Hexagonal MgInB4 from first principles

This crystal was modelled from MgAlB4 (P6/mmm) by replacing Al by In.

r2SCAN: meta-GGA DFT (VASP), gave the structure
PBEsol: plane-wave DFT (GPAW), relaxed for itself
RPA@r2SCAN: random-phase approximation (VASP), at the r2SCAN geometry

Computing times, on virtual CPUs of a shared Intel Xeon server
Method | k-points | One run
r2SCAN (VASP) | 15×15×6 | not given
r2SCAN (GPAW) | 15×15×6 | 2.3 min on 4 CPUs
PBEsol (GPAW) | 15×15×6 | 90 s on 2 CPUs
r2SCAN+D3(BJ) (GPAW) | 15×15×6 | 3.8 min on 2 CPUs
mBEEF (VASP) | 15×15×6 | not given
HSE06 (VASP) | 12×12×6 | not given
HSE12 (VASP) | 12×12×6 | not given
RPA@r2SCAN (VASP) | n/a | not given
One run is the wall time to compute the 6-atom cell from scratch, at fixed geometry with those k-points, plus any analysis of its bands, orbitals and charges, which differs between methods. HSE06 (VASP) takes its exact exchange from every second k-point along each axis. HSE12 (VASP) takes its exact exchange from every second k-point along each axis. The RPA's time for a cell covers about twenty starts of its program, on the primitive cell and several k-meshes, which count as one run.

A machine-learned potential finds that this structure, once disturbed, distorts and gains at least 10 meV per atom. The RPA's numerical error is about 5 meV per atom in a crystal with a clear gap and 15 in one without, or at times three times that, so it doesn't resolve smaller differences. The density of states is a broadened average over interpolated bands, and can be 20% or more from the value at the Fermi level itself.

The crystal is hexagonal (P6/mmm). Its primitive cell in JSON:
{"lattice_angstrom": [[3.1431, 0.0, 0.0], [-1.5715, 2.722, 0.0], [0.0, 0.0, 7.2412]], "species": ["B", "B", "B", "B", "Mg", "In"], "fractional": [[0.3333, 0.6667, 0.2355], [0.6667, 0.3333, 0.7645], [0.6667, 0.3333, 0.2355], [0.3333, 0.6667, 0.7645], [0.0, 0.0, 0.0], [0.0, 0.0, 0.5]]}

Formation energy (eV/atom): r2SCAN gives 0.187, PBEsol gives 0.203, RPA@r2SCAN gives 0.162
Volume per atom (Å³): r2SCAN gives 10.33, PBEsol gives 10.21
Density of states at E_F (states/eV per atom): r2SCAN gives 0.15, PBEsol gives 0.17
Highest phonon at Γ (cm⁻¹): PBEsol gives 756

It has no band gap in r2SCAN. It has none in HSE06 or HSE12 either.

At 0 K, the machine-learned potential PET-MAD-S 1.6 finds no imaginary vibration in a supercell of 24 atoms. In r2SCAN it is unstable against its elements.